Relaxed structures: HgO

The crystal structure of HgO was changed from Pnma to wurtzite, zinc blende or rocksalt. The composition was held, and the atoms and the lattice relaxed within each structure's symmetry.

HgO (Pnma), relaxed in r2SCAN+D3(BJ) (GPAW):
{"group": "Pnma", "cell": {"a": 6.68, "b": 5.483, "c": 3.523}, "sites": [["Hg", "4c", 0.1158, 0.75, 0.7472], ["O", "4c", 0.1358, 0.25, 0.59]]}

HgO (P63mc), unstable to distortion according to a learned potential, relaxed in rev-vdW-DF2 (VASP) (doubtful):
{"group": "P6_3mc", "cell": {"a": 3.834, "c": 5.609}, "sites": [["Hg", "2b", "1/3", "2/3", 0.973], ["O", "2b", "1/3", "2/3", 0.403]]}

HgO (F-43m), unstable to distortion according to a learned potential, relaxed in rev-vdW-DF2 (VASP) (doubtful):
{"group": "F-43m", "cell": {"a": 5.264}, "sites": [["Hg", "4a", 0, 0, 0], ["O", "4d", 0.25, 0.25, 0.75]]}

HgO (F-43m), unstable to distortion according to a learned potential, relaxed in r2SCAN+D3(BJ) (GPAW):
{"group": "F-43m", "cell": {"a": 5.223}, "sites": [["Hg", "4a", 0, 0, 0], ["O", "4d", 0.25, 0.25, 0.75]]}

HgO (F-43m), unstable to distortion according to a learned potential, relaxed in LDA (SIESTA):
{"group": "F-43m", "cell": {"a": 5.138}, "sites": [["Hg", "4a", 0, 0, 0], ["O", "4d", 0.25, 0.25, 0.75]]}

HgO (Fm-3m), unstable to distortion according to a learned potential, relaxed in rev-vdW-DF2 (VASP):
{"group": "Fm-3m", "cell": {"a": 4.893}, "sites": [["Hg", "4a", 0, 0, 0], ["O", "4b", 0, 0, 0.5]]}

HgO (Fm-3m), unstable to distortion according to a learned potential, relaxed in LDA (SIESTA):
{"group": "Fm-3m", "cell": {"a": 4.772}, "sites": [["Hg", "4a", 0, 0, 0], ["O", "4b", 0, 0, 0.5]]}
